Relaxed structures: NiP2

In NiP2, every Ni atom was replaced by Pd or Pt. Each began in the structure of NiP2, and the atoms and the lattice relaxed within its symmetry.

NiP2 (C2/c), relaxed in PBE (VASP):
{"group": "C2/c", "cell": {"a": 6.494, "b": 5.608, "c": 5.628, "beta": 119.4}, "sites": [["Ni", "4d", 0.25, 0.25, 0.5], ["P", "8f", 0.1957, 0.3851, 0.8333]]}

PdP2 (C2/c), relaxed in PBE (VASP):
{"group": "C2/c", "cell": {"a": 6.936, "b": 5.889, "c": 5.909, "beta": 121.78}, "sites": [["P", "8f", 0.1861, 0.3761, 0.3335], ["Pd", "4c", 0.25, 0.25, 0]]}

PtP2 (C2/c), relaxed in PBE (VASP):
{"group": "C2/c", "cell": {"a": 7.045, "b": 5.861, "c": 5.86, "beta": 121.87}, "sites": [["P", "8f", 0.1841, 0.3759, 0.3316], ["Pt", "4c", 0.25, 0.25, 0]]}

PtP2 (C2/c), held on the lattice of NiP2, relaxed in PBE (VASP):
{"group": "C2/c", "cell": {"a": 6.494, "b": 5.608, "c": 5.628, "beta": 119.4}, "sites": [["P", "8f", 0.1893, 0.3751, 0.8369], ["Pt", "4d", 0.25, 0.25, 0.5]]}
